Relaxed structures: SrCuZnGe2

Biaxial strain was applied to SrCuZnGe2 in the (001) plane. Positive strain is tensile. The atoms and the rest of the lattice relaxed, so that the only stress is the imposed one.

SrCuZnGe2 (I-4m2), -0.75% biaxial strain in the (001) plane, relaxed in PBEsol (Quantum ESPRESSO) (doubtful):
{"group": "I-4m2", "cell": {"a": 4.184, "c": 10.524}, "sites": [["Cu", "2d", 0, 0.5, 0.75], ["Ge", "4e", 0, 0, 0.3797], ["Sr", "2a", 0, 0, 0], ["Zn", "2c", 0, 0.5, 0.25]]}

SrCuZnGe2 (I-4m2), +0.75% biaxial strain in the (001) plane, relaxed in PBEsol (Quantum ESPRESSO) (doubtful):
{"group": "I-4m2", "cell": {"a": 4.247, "c": 10.418}, "sites": [["Cu", "2d", 0, 0.5, 0.75], ["Ge", "4e", 0, 0, 0.3787], ["Sr", "2a", 0, 0, 0], ["Zn", "2c", 0, 0.5, 0.25]]}

SrCuZnGe2 (I-4m2), +1.5% biaxial strain in the (001) plane, relaxed in PBEsol (Quantum ESPRESSO) (doubtful):
{"group": "I-4m2", "cell": {"a": 4.279, "c": 10.367}, "sites": [["Cu", "2d", 0, 0.5, 0.75], ["Ge", "4e", 0, 0, 0.3783], ["Sr", "2a", 0, 0, 0], ["Zn", "2c", 0, 0.5, 0.25]]}

SrCuZnGe2 (I-4m2), +1.5% biaxial strain in the (001) plane, other dimensions held, relaxed in PBEsol (Quantum ESPRESSO) (doubtful):
{"group": "I-4m2", "cell": {"a": 4.279, "c": 10.468}, "sites": [["Cu", "2d", 0, 0.5, 0.75], ["Ge", "4e", 0, 0, 0.3784], ["Sr", "2a", 0, 0, 0], ["Zn", "2c", 0, 0.5, 0.25]]}
